Orthorhombic NbMoCo from first principles

This crystal was built from TiMoCo (Ima2; itself made from Ta2Si by substitution) by replacing Ti by Nb.

The DFT code relaxed the cell in PBEsol, with the DFT code's soft PAW datasets, plane waves to 420 eV, Gaussian smearing of 0.1 eV. A copy was also relaxed with the machine-learned potential PET-OMat-S and r2SCAN.

Computing times, on virtual CPUs of a shared Intel Xeon (Granite Rapids) server
Method | k-points | One run
PBEsol | 10×10×10 | 2.3 min on 2 CPUs
r2SCAN | 10×10×10 | 2.9 min on 1 CPU
PET-OMat-S | n/a | under 1 s on 1 CPU
One run is the wall time to compute the 6-atom cell from scratch, at fixed geometry with those k-points, plus any analysis of its bands, orbitals and charges, which differs between methods.

The density of states is a broadened average over interpolated bands, and can be 20% or more from the value at the Fermi level itself. The properties listed below are for a state with no moment on Co. The k-mesh alone can make changes of about 3% in the density of states, so its trend here is hardly resolved.

Formation energy (eV/atom): PBEsol gives −0.099, PET-OMat-S gives −0.076, r2SCAN gives 0.000
Volume per atom (Å³): PBEsol gives 14.34, PET-OMat-S gives 14.83, r2SCAN gives 14.61
Bulk modulus (GPa): PET-OMat-S gives 215
Density of states at E_F (states/eV per atom): PBEsol gives 1.09, r2SCAN gives 1.00

It has no band gap in PBEsol, and the states at the Fermi level are mainly Mo d, Nb d and Co d.

At 0 K, PET-OMat-S finds no imaginary vibration in a supercell of 48 atoms.

data_NbMoCo
_symmetry_space_group_name_H-M 'Ima2'
_symmetry_Int_Tables_number 46
_cell_length_a 4.825
_cell_length_b 5.967
_cell_length_c 5.975
_cell_angle_alpha 90
_cell_angle_beta 90
_cell_angle_gamma 90
loop_
_atom_site_label
_atom_site_fract_x
_atom_site_fract_y
_atom_site_fract_z
Nb1 0.25 0.3417 0.4076
Co1 0 0 0.2512
Mo1 0.25 0.6594 0.0912